Relaxed structures: Hf4ZrSe10

Sheets with different numbers of (001) layers were taken from layered Hf4ZrSe10, stacked as in the bulk. Indices refer to the conventional cell of the ordered crystal (C2/m). On the hexagonal axes of the simpler crystal in which Zr and Hf aren't told apart, (001) is of the type {0001}. Each sheet stands free in vacuum, and its atoms and in-plane lattice relaxed.

Hf4ZrSe10 (C2/m), relaxed in PBE+D3(BJ) (VASP):
{"group": "C2/m", "cell": {"a": 6.439, "b": 18.589, "c": 6.073, "beta": 90.0}, "sites": [["Hf", "4g", 0, 0.2, 0], ["Hf", "4g", 0, 0.3999, 0], ["Se", "4i", 0.1639, 0.5, 0.2619], ["Se", "8j", 0.167, 0.3, 0.2608], ["Se", "8j", 0.1677, 0.1008, 0.262], ["Zr", "2a", 0, 0, 0]]}

A sheet of Hf4ZrSe10 (C2/m), 1 layer, relaxed in PBE+D3(BJ) (VASP):
15
Lattice="6.4644 0 0 -3.2322 9.3338 0 0 0 16.1823" pbc="T T F"
Se 2.174 0 6.503
Se 5.38 1.883 6.503
Se 2.153 3.733 6.509
Se -1.079 5.601 6.509
Se 2.148 7.451 6.503
Zr 0 0 8.091
Hf 3.232 1.869 8.091
Hf 0 3.735 8.091
Hf 3.232 5.599 8.091
Hf 0 7.465 8.091
Se 4.291 0 9.679
Se 1.084 1.883 9.68
Se 4.311 3.733 9.674
Se 1.079 5.601 9.674
Se -2.148 7.451 9.68

A sheet of Hf4ZrSe10 (C2/m), 2 layers, relaxed in PBE+D3(BJ) (VASP):
30
Lattice="6.4509 0 0 -3.2254 9.3142 0 0 0 22.2556" pbc="T T F"
Se 2.168 0 6.49
Se 5.369 1.878 6.489
Se 2.148 3.724 6.494
Se -1.078 5.59 6.494
Se 2.144 7.436 6.489
Zr 0 0 8.086
Hf 3.226 1.865 8.079
Hf -0.001 3.727 8.079
Hf 3.224 5.587 8.079
Hf 0 7.449 8.079
Se 4.282 0 9.669
Se 1.082 1.88 9.67
Se 4.302 3.725 9.661
Se 1.076 5.589 9.661
Se -2.143 7.434 9.67
Se 2.169 0 12.586
Se 5.368 1.88 12.586
Se 2.149 3.725 12.594
Se -1.076 5.589 12.594
Se 2.143 7.434 12.586
Zr 6.45 0 14.169
Hf 3.225 1.865 14.176
Hf 0.001 3.727 14.176
Hf 3.226 5.587 14.176
Hf -0.001 7.449 14.176
Se 4.283 0 15.766
Se 1.081 1.878 15.767
Se 4.303 3.724 15.761
Se 1.077 5.59 15.761
Se -2.144 7.436 15.767
